Relaxed structures: ScPd2AgGa2

In ScPd2AgGa2, every Ag atom was replaced by Cu, Zn or In. Each began in the structure of ScPd2AgGa2, and the atoms and the lattice relaxed within its symmetry.

ScPd2CuGa2 (P-3m1), unstable to distortion according to a learned potential, relaxed in PBEsol:
{"group": "P-3m1", "cell": {"a": 4.315, "c": 5.652}, "sites": [["Cu", "1b", 0, 0, 0.5], ["Ga", "2d", "1/3", "2/3", 0.7319], ["Pd", "2d", "1/3", "2/3", 0.2744], ["Sc", "1a", 0, 0, 0]]}

ScPd2CuGa2 (P-3m1), unstable to distortion according to a learned potential, relaxed in r2SCAN+D3(BJ):
{"group": "P-3m1", "cell": {"a": 4.311, "c": 5.664}, "sites": [["Cu", "1b", 0, 0, 0.5], ["Ga", "2d", "1/3", "2/3", 0.7295], ["Pd", "2d", "1/3", "2/3", 0.2739], ["Sc", "1a", 0, 0, 0]]}

ScPd2ZnGa2 (P-3m1), unstable to distortion according to a learned potential, relaxed in PBEsol:
{"group": "P-3m1", "cell": {"a": 4.32, "c": 5.806}, "sites": [["Ga", "2d", "1/3", "2/3", 0.7537], ["Pd", "2d", "1/3", "2/3", 0.2925], ["Sc", "1a", 0, 0, 0], ["Zn", "1b", 0, 0, 0.5]]}

ScPd2ZnGa2 (P-3m1), unstable to distortion according to a learned potential, relaxed in r2SCAN+D3(BJ):
{"group": "P-3m1", "cell": {"a": 4.319, "c": 5.816}, "sites": [["Ga", "2d", "1/3", "2/3", 0.7481], ["Pd", "2d", "1/3", "2/3", 0.2876], ["Sc", "1a", 0, 0, 0], ["Zn", "1b", 0, 0, 0.5]]}

ScPd2InGa2 (P-3m1), unstable to distortion according to a learned potential, relaxed in PBEsol:
{"group": "P-3m1", "cell": {"a": 4.397, "c": 6.038}, "sites": [["Ga", "2d", "1/3", "2/3", 0.7833], ["In", "1b", 0, 0, 0.5], ["Pd", "2d", "1/3", "2/3", 0.2581], ["Sc", "1a", 0, 0, 0]]}

ScPd2InGa2 (P-3m1), unstable to distortion according to a learned potential, relaxed in r2SCAN+D3(BJ):
{"group": "P-3m1", "cell": {"a": 4.396, "c": 6.062}, "sites": [["Ga", "2d", "1/3", "2/3", 0.7811], ["In", "1b", 0, 0, 0.5], ["Pd", "2d", "1/3", "2/3", 0.2574], ["Sc", "1a", 0, 0, 0]]}

ScPd2ZnGa2 (P-3m1), held on the lattice of ScPd2AgGa2, relaxed in r2SCAN:
{"group": "P-3m1", "cell": {"a": 4.398, "c": 5.859}, "sites": [["Ga", "2d", "1/3", "2/3", 0.7457], ["Pd", "2d", "1/3", "2/3", 0.2863], ["Sc", "1a", 0, 0, 0], ["Zn", "1b", 0, 0, 0.5]]}

ScPd2ZnGa2 (P-3m1), held on the lattice of ScPd2AgGa2, relaxed in PBEsol:
{"group": "P-3m1", "cell": {"a": 4.378, "c": 5.773}, "sites": [["Ga", "2d", "1/3", "2/3", 0.7525], ["Pd", "2d", "1/3", "2/3", 0.2878], ["Sc", "1a", 0, 0, 0], ["Zn", "1b", 0, 0, 0.5]]}

ScPd2ZnGa2 (P-3m1), held on the lattice of ScPd2AgGa2, relaxed in r2SCAN+D3(BJ):
{"group": "P-3m1", "cell": {"a": 4.382, "c": 5.78}, "sites": [["Ga", "2d", "1/3", "2/3", 0.7477], ["Pd", "2d", "1/3", "2/3", 0.2833], ["Sc", "1a", 0, 0, 0], ["Zn", "1b", 0, 0, 0.5]]}
